Relaxed structures: TiTaC2

In TiTaC2, one C atom in 14 was replaced by B, N or P. All runs used one cell of 28 atoms, in which the atoms and the lattice relaxed.

N substituting for C in TiTaC2 (R-3m), 1 in 14, relaxed in PBEsol:
{"group": "R3", "cell": {"a": 8.178, "c": 15.093}, "sites": [["C", "3a", 0, 0, 0.5371], ["C", "9b", 0.0469, 0.2379, 0.2039], ["C", "9b", 0.0483, 0.239, 0.7008], ["C", "9b", 0.1423, 0.7135, 0.5373], ["C", "9b", 0.1424, 0.7146, 0.0342], ["N", "3a", 0, 0, 0.0348], ["Ta", "3a", 0, 0, 0.7854], ["Ta", "9b", 0.047, 0.2382, 0.4522], ["Ta", "9b", 0.1409, 0.7138, 0.7865], ["Ti", "3a", 0, 0, 0.2857], ["Ti", "9b", 0.0466, 0.2384, 0.9517], ["Ti", "9b", 0.1423, 0.714, 0.2858]]}
